Relaxed structures: In3Ga2P2As3

In In3Ga2P2As3, one P atom in 6 (next to 2 Ga and 2 In) was replaced by C, Ge or Se. All runs used one cell of 30 atoms, in which the atoms and the lattice relaxed.

C substituting for P (next to 2 Ga and 2 In) in In3Ga2P2As3 (Cm), 1 in 6, relaxed in r2SCAN:
30
Lattice="-6.819 -6.0626 -0.0186 -6.819 6.0626 -0.0186 4.9353 0 -8.7566" pbc="T T T"
P -1.761 -2.096 -8.661
C -8.593 0 -8.676
P -1.761 2.096 -8.661
Ga -1.324 -4.344 -7.657
Ga -1.324 4.344 -7.657
Ga -1.244 0 -7.534
As -5.769 -2.008 -6.907
As 1.149 0 -6.942
As -5.769 2.008 -6.907
Ga -5.089 -4.057 -5.654
Ga -5.048 0 -5.687
Ga -5.089 4.057 -5.654
As -2.629 -4.058 -5.541
As -2.593 0 -5.472
As -2.629 4.058 -5.541
In -1.804 -2.061 -4.066
In -8.717 0 -4.058
In -1.804 2.061 -4.066
P -6.201 0 -3.619
P -6.151 -4.084 -3.545
P -6.151 4.084 -3.545
In -5.589 -2.007 -2.195
In -5.589 2.007 -2.195
In 1.072 0 -1.899
As -3.009 -1.969 -1.754
As -9.936 0 -1.757
As -3.009 1.969 -1.754
In -9.198 -2.029 -0.31
In -2.082 0 -0.253
In -9.198 2.029 -0.31

C substituting for P (next to 2 Ga and 2 In) in In3Ga2P2As3 (Cm), 1 in 6, relaxed in PBEsol:
30
Lattice="-6.793 -6.0407 -0.0207 -6.793 6.0407 -0.0207 4.9138 0 -8.7214" pbc="T T T"
C -8.563 0 -8.654
P -1.756 -2.094 -8.623
P -1.756 2.094 -8.623
Ga -1.321 -4.331 -7.638
Ga -1.321 4.331 -7.638
Ga -1.242 0 -7.511
As -5.754 -2.003 -6.88
As 1.147 0 -6.918
As -5.754 2.003 -6.88
Ga -5.027 0 -5.665
Ga -5.072 -4.042 -5.631
Ga -5.072 4.042 -5.631
As -2.617 -4.039 -5.527
As -2.617 4.039 -5.527
As -2.579 0 -5.448
In -1.794 -2.056 -4.05
In -8.686 0 -4.05
In -1.794 2.056 -4.05
P -6.184 0 -3.604
P -6.126 -4.071 -3.524
P -6.126 4.071 -3.524
In -5.576 -1.998 -2.186
In -5.576 1.998 -2.186
In 1.066 0 -1.893
As -9.899 0 -1.753
As -3.002 -1.958 -1.747
As -3.002 1.958 -1.747
In -9.162 -2.023 -0.309
In -2.071 0 -0.254
In -9.162 2.023 -0.309

C substituting for P (next to 2 Ga and 2 In) in In3Ga2P2As3 (Cm), 1 in 6, relaxed in HSE06:
30
Lattice="-6.8088 -6.0759 -0.0173 -6.8088 6.0759 -0.0173 4.9297 0 -8.7708" pbc="T T T"
P -1.756 -2.101 -8.677
C -8.58 0 -8.699
P -1.756 2.101 -8.677
Ga -1.325 -4.358 -7.675
Ga -1.325 4.358 -7.675
Ga -1.244 0 -7.55
As 1.159 0 -6.955
As -5.752 -2.014 -6.919
As -5.752 2.014 -6.919
Ga -5.082 -4.067 -5.657
Ga -5.043 0 -5.689
Ga -5.082 4.067 -5.657
As -2.613 -4.067 -5.543
As -2.579 0 -5.475
As -2.613 4.067 -5.543
In -1.803 -2.064 -4.069
In -8.705 0 -4.059
In -1.803 2.064 -4.069
P -6.19 0 -3.613
P -6.141 -4.093 -3.54
P -6.141 4.093 -3.54
In -5.588 -2.012 -2.197
In -5.588 2.012 -2.197
In 1.066 0 -1.904
As -3.004 -1.976 -1.756
As -9.918 0 -1.758
As -3.004 1.976 -1.756
In -9.188 -2.033 -0.314
In -2.083 0 -0.264
In -9.188 2.033 -0.314

Ge substituting for P (next to 2 Ga and 2 In) in In3Ga2P2As3 (Cm), 1 in 6, relaxed in r2SCAN:
30
Lattice="-6.869 -6.1932 -0.0237 -6.869 6.1932 -0.0237 4.9651 0 -8.8563" pbc="T T T"
P -1.795 -2.042 -8.771
Ge -8.648 0 -8.781
P -1.795 2.042 -8.771
Ga -1.272 -4.092 -7.597
Ga -1.297 0 -7.593
Ga -1.272 4.092 -7.597
As -5.739 -2.079 -6.971
As -5.739 2.079 -6.971
As 1.097 0 -6.944
Ga -5.079 -4.131 -5.749
Ga -5.11 0 -5.747
Ga -5.079 4.131 -5.749
As -2.616 -4.116 -5.509
As -2.641 0 -5.522
As -2.616 4.116 -5.509
In -1.86 -2.053 -4.086
In -8.701 0 -4.145
In -1.86 2.053 -4.086
P -6.214 -4.133 -3.671
P -6.214 4.133 -3.671
P -6.2 0 -3.642
In -5.663 -2.08 -2.245
In 1.217 0 -2.239
In -5.663 2.08 -2.245
As -3.09 -2.066 -1.775
As -9.923 0 -1.827
As -3.09 2.066 -1.775
In -9.289 -2.06 -0.349
In -2.429 0 -0.311
In -9.289 2.06 -0.349

Ge substituting for P (next to 2 Ga and 2 In) in In3Ga2P2As3 (Cm), 1 in 6, relaxed in PBEsol:
30
Lattice="-6.8471 -6.171 -0.025 -6.8471 6.171 -0.025 4.9476 0 -8.8243" pbc="T T T"
Ge -8.621 0 -8.751
P -1.793 -2.034 -8.745
P -1.793 2.034 -8.745
Ga -1.268 -4.071 -7.575
Ga -1.295 0 -7.572
Ga -1.268 4.071 -7.575
As -5.722 -2.072 -6.947
As 1.09 0 -6.917
As -5.722 2.072 -6.947
Ga -5.061 -4.116 -5.728
Ga -5.096 0 -5.727
Ga -5.061 4.116 -5.728
As -2.605 -4.101 -5.491
As -2.634 0 -5.505
As -2.605 4.101 -5.491
In -1.853 -2.044 -4.07
In -8.666 0 -4.131
In -1.853 2.044 -4.07
P -6.197 -4.119 -3.657
P -6.197 4.119 -3.657
P -6.179 0 -3.624
In -5.649 -2.075 -2.239
In 1.208 0 -2.233
In -5.649 2.075 -2.239
As -3.083 -2.057 -1.767
As -9.897 0 -1.827
As -3.083 2.057 -1.767
In -9.258 -2.051 -0.349
In -2.421 0 -0.305
In -9.258 2.051 -0.349

Se substituting for P (next to 2 Ga and 2 In) in In3Ga2P2As3 (Cm), 1 in 6, relaxed in r2SCAN:
30
Lattice="-6.8767 -6.2695 0.0016 -6.8767 6.2695 0.0016 5.0034 0 -8.863" pbc="T T T"
P -1.768 -2.046 -8.769
Se -8.631 0 -8.764
P -1.768 2.046 -8.769
Ga -1.267 0 -7.584
Ga -1.244 -4.017 -7.527
Ga -1.244 4.017 -7.527
As -5.729 -2.089 -6.935
As 1.132 0 -6.909
As -5.729 2.089 -6.935
Ga -5.085 -4.167 -5.718
Ga -5.099 0 -5.701
Ga -5.085 4.167 -5.718
As -2.612 -4.179 -5.49
As -2.621 0 -5.515
As -2.612 4.179 -5.49
In -1.85 -2.076 -4.111
In -8.69 0 -4.106
In -1.85 2.076 -4.111
P -6.212 -4.157 -3.628
P -6.191 0 -3.6
P -6.212 4.157 -3.628
In 1.307 0 -2.357
In -5.633 -2.09 -2.215
In -5.633 2.09 -2.215
As -3.045 -2.11 -1.767
As -9.907 0 -1.764
As -3.045 2.11 -1.767
In -9.304 -2.085 -0.299
In -2.566 0 -0.328
In -9.304 2.085 -0.299

Se substituting for P (next to 2 Ga and 2 In) in In3Ga2P2As3 (Cm), 1 in 6, relaxed in PBEsol:
30
Lattice="-6.854 -6.2482 0.0012 -6.854 6.2482 0.0012 4.9863 0 -8.8302" pbc="T T T"
P -1.763 -2.039 -8.742
Se -8.603 0 -8.73
P -1.763 2.039 -8.742
Ga -1.262 0 -7.562
Ga -1.24 -4.005 -7.502
Ga -1.24 4.005 -7.502
As -5.708 -2.08 -6.908
As 1.127 0 -6.882
As -5.708 2.08 -6.908
Ga -5.072 -4.154 -5.695
Ga -5.084 0 -5.677
Ga -5.072 4.154 -5.695
As -2.605 -4.167 -5.469
As -2.612 0 -5.498
As -2.605 4.167 -5.469
In -1.84 -2.069 -4.1
In -8.659 0 -4.09
In -1.84 2.069 -4.1
P -6.195 -4.142 -3.61
P -6.172 0 -3.581
P -6.195 4.142 -3.61
In 1.299 0 -2.345
In -5.616 -2.083 -2.207
In -5.616 2.083 -2.207
As -3.034 -2.104 -1.765
As -9.874 0 -1.757
As -3.034 2.104 -1.765
In -9.272 -2.079 -0.297
In -2.555 0 -0.328
In -9.272 2.079 -0.297
